Ga2BN3 (Amm2)

This crystal was derived from BN (P-6m2) by replacing 66.7% of the B by Ga in an ordered pattern.

Method
The geometry is from r2SCAN+rVV10 (VASP, 520 eV cutoff) under symmetry constraints. Single-point runs followed with the hybrid HSE06 (VASP). Values from rev-vdW-DF2 (Quantum ESPRESSO) follow a separate relaxation.

Computing times, on virtual CPUs of a shared Intel Xeon server
Method | k-points | One run
r2SCAN+rVV10 (VASP) | 7×7×4 | not given
rev-vdW-DF2 (Quantum ESPRESSO) | 7×7×4 | 3.1 min on 8 CPUs
GLLB-SC (GPAW) | 7×7×4 | not given
mTASK (VASP) | 7×7×4 | not given
DD-r2SCANH (VASP) | 4×4×2 | not given
HSE06 (VASP) | 4×4×3 | not given
RPA@r2SCAN (VASP) | n/a | not given
HSE06+BSE (VASP) | 7×7×4 | not given
One run is the wall time to compute the 12-atom cell from scratch, at fixed geometry with those k-points, plus any analysis of its bands, orbitals and charges, which differs between methods. One run of DD-r2SCANH (VASP) leaves out the run for its permittivity. Semilocal runs correct the energies, forces and stresses of HSE06 (VASP) for a coarse k-mesh, and a single run's time leaves them out. The time of a method with +BSE in its name includes its semilocal bands and screening, but not the run whose gap it borrows. The RPA's time for a cell covers about twenty starts of its program, on the primitive cell and several k-meshes, which count as one run.

The cell's proportions changed by 23% as it relaxed. A machine-learned potential finds that this structure, once disturbed, distorts and gains at least 112 meV per atom. The HSE06 k-mesh is coarse, which can put its gap about 0.05 eV off.

Properties
Band gap (eV): r2SCAN+rVV10 gives 2.79, HSE06 gives 3.70, rev-vdW-DF2 gives 2.30
Formation energy (eV/atom): r2SCAN+rVV10 gives −0.630, rev-vdW-DF2 gives −0.534
Volume per atom (Å³): r2SCAN+rVV10 gives 11.53, rev-vdW-DF2 gives 11.94
Harmonic-mean electron mass (m_e): r2SCAN+rVV10 gives 0.410, HSE06 gives 0.444
Harmonic-mean hole mass (m_e): r2SCAN+rVV10 gives 2.89, HSE06 gives 2.64

In r2SCAN+rVV10 the gap is indirect; the valence edge is mainly N p; the conduction edge is mainly N s and Ga s. Excitons were added by the Bethe-Salpeter equation (HSE06+BSE, in VASP), on r2SCAN bands moved rigidly to the gap of HSE06. The equation's k-mesh and limited bands can put its refractive index 5% off, or 10% near the absorption edge. HSE06's gap is often 1 to 3 eV too narrow in a wide-gap crystal, and about 1 eV in a thin film, which puts the excitons too low by as much, and an index up to 15% too high. In HSE06+BSE, the mean refractive index at 589 nm is 2.34.

Stability
The RPA's numerical error is about 5 meV per atom in a crystal with a clear gap and 15 in one without, or at times three times that, so it doesn't resolve smaller differences. In RPA@r2SCAN (VASP), at the r2SCAN+rVV10 geometry, this crystal's formation energy from the elements is −0.512 eV/atom.

Structure
The crystal is orthorhombic, Amm2 (No. 38), with a = 6.087 Å, b = 8.884 Å, c = 5.117 Å. Its sites are B 2a (0, 0, 0.020), 2b (1/2, 0, 0.648); Ga 4d (0, 0.335, 0.021), 4e (1/2, 0.165, 0.144); N 2b (1/2, 0, 0.930), 4e (1/2, 0.357, 0.004), 4d (0, 0.357, 0.380), 2a (0, 0, 0.304). Ga has 3 N at 1.83 to 1.85 Å; B has 3 N at 1.44 to 1.47 Å.